Relaxed structures: Ti2IrCo

One point defect at a time was put into Ti2IrCo: Co-on-Ti antisite; Co vacancy. The perfect cell has 32 atoms. Its lattice was held, and the atoms relaxed.

Ti2IrCo (P4/mmm), spin-polarized, relaxed in PBE:
{"group": "P4/mmm", "cell": {"a": 2.993, "c": 6.358}, "sites": [["Co", "1c", 0.5, 0.5, 0], ["Ir", "1d", 0.5, 0.5, 0.5], ["Ti", "2g", 0, 0, 0.2363]]}

A neutral Co-on-Ti antisite in Ti2IrCo (P4/mmm), 32-atom cell, spin-polarized, relaxed in PBE:
{"group": "I4mm", "cell": {"a": 5.986, "c": 25.431}, "sites": [["Co", "2a", 0, 0, 0.1974], ["Co", "8c", 0.2372, 0.2372, 0.7509], ["Co", "8c", 0.2497, 0.2497, 0.5005], ["Ir", "8c", 0.2463, 0.2463, 0.1252], ["Ir", "8c", 0.2473, 0.2473, 0.3737], ["Ti", "2a", 0, 0, 0.0596], ["Ti", "2a", 0, 0, 0.3], ["Ti", "2a", 0, 0, 0.4407], ["Ti", "2a", 0, 0, 0.5613], ["Ti", "2a", 0, 0, 0.6899], ["Ti", "2a", 0, 0, 0.8099], ["Ti", "2a", 0, 0, 0.9399], ["Ti", "4b", 0, 0.5, 0.0599], ["Ti", "4b", 0, 0.5, 0.1912], ["Ti", "4b", 0, 0.5, 0.3085], ["Ti", "4b", 0, 0.5, 0.4404]]}

A neutral Co vacancy in Ti2IrCo (P4/mmm), 32-atom cell, spin-polarized, relaxed in PBE:
{"group": "I4/mmm", "cell": {"a": 5.986, "c": 25.431}, "sites": [["Co", "2a", 0, 0, 0], ["Co", "4c", 0, 0.5, 0], ["Co", "4d", 0, 0.5, 0.25], ["Co", "4e", 0, 0, 0.2538], ["Ir", "4e", 0, 0, 0.1205], ["Ir", "4e", 0, 0, 0.3741], ["Ir", "8g", 0, 0.5, 0.1244], ["Ti", "16m", 0.2448, 0.2448, 0.4424], ["Ti", "16m", 0.2468, 0.2468, 0.1903]]}
